Relaxed structures: Pt3Au

Films of Pt3Au with (111) faces were cut to different thicknesses. Each has the bulk's composition, and bare surfaces. The in-plane lattice was held at the bulk's, and all atoms relaxed.

The (111) surface of Pt3Au (Pm-3m), 4.6 Å film, relaxed in PBE (VASP):
8
Lattice="5.6729 0 0 -2.8364 4.9129 0 0 0 15.316" pbc="T T F"
Au 0 1.638 6.248
Pt 2.836 1.668 6.564
Pt -1.445 4.079 6.564
Pt 1.445 4.079 6.564
Pt 1.391 0.834 8.752
Pt 4.281 0.834 8.752
Pt 0 3.244 8.752
Au 2.836 3.275 9.068

The (111) surface of Pt3Au (Pm-3m), 6.9 Å film, relaxed in PBE (VASP):
12
Lattice="5.6729 0 0 -2.8364 4.9129 0 0 0 17.6319" pbc="T T F"
Au 0 1.638 6.284
Pt 2.836 1.622 6.546
Pt -1.405 4.102 6.546
Pt 1.405 4.102 6.546
Pt 1.418 0.819 8.816
Pt 4.255 0.819 8.816
Pt 0 3.275 8.816
Au 2.836 3.275 8.816
Pt 0 0.015 11.086
Pt -1.405 2.449 11.086
Pt 1.405 2.449 11.086
Au 2.836 0 11.348

The (111) surface of Pt3Au (Pm-3m), 9.3 Å film, relaxed in PBE (VASP):
16
Lattice="5.6729 0 0 -2.8364 4.9129 0 0 0 19.9479" pbc="T T F"
Au 0 1.638 6.322
Pt 2.836 1.616 6.557
Pt -1.4 4.105 6.557
Pt 1.4 4.105 6.557
Pt 1.399 0.83 8.826
Pt 4.274 0.83 8.826
Pt 0 3.253 8.826
Au 2.836 3.275 8.828
Pt 0 0.022 11.122
Au 2.836 0 11.119
Pt -1.399 2.445 11.122
Pt 1.399 2.445 11.122
Pt 2.836 1.659 13.391
Pt -1.437 4.083 13.391
Pt 1.437 4.083 13.391
Au 0 1.638 13.626

The (111) surface of Pt3Au (Pm-3m), 11.6 Å film, relaxed in PBE (VASP):
20
Lattice="5.6729 0 0 -2.8364 4.9129 0 0 0 22.2638" pbc="T T F"
Au 0 1.638 6.331
Pt 2.836 1.619 6.549
Pt -1.402 4.104 6.549
Pt 1.402 4.104 6.549
Pt 1.401 0.829 8.834
Pt 4.272 0.829 8.834
Pt 0 3.255 8.834
Au 2.836 3.275 8.83
Pt 0 0 11.132
Au 2.836 0 11.132
Pt -1.418 2.456 11.132
Pt 1.418 2.456 11.132
Au 0 1.638 13.434
Pt 2.836 1.658 13.43
Pt -1.436 4.084 13.43
Pt 1.436 4.084 13.43
Pt 1.435 0.809 15.714
Pt 4.238 0.809 15.714
Pt 0 3.294 15.714
Au 2.836 3.275 15.932
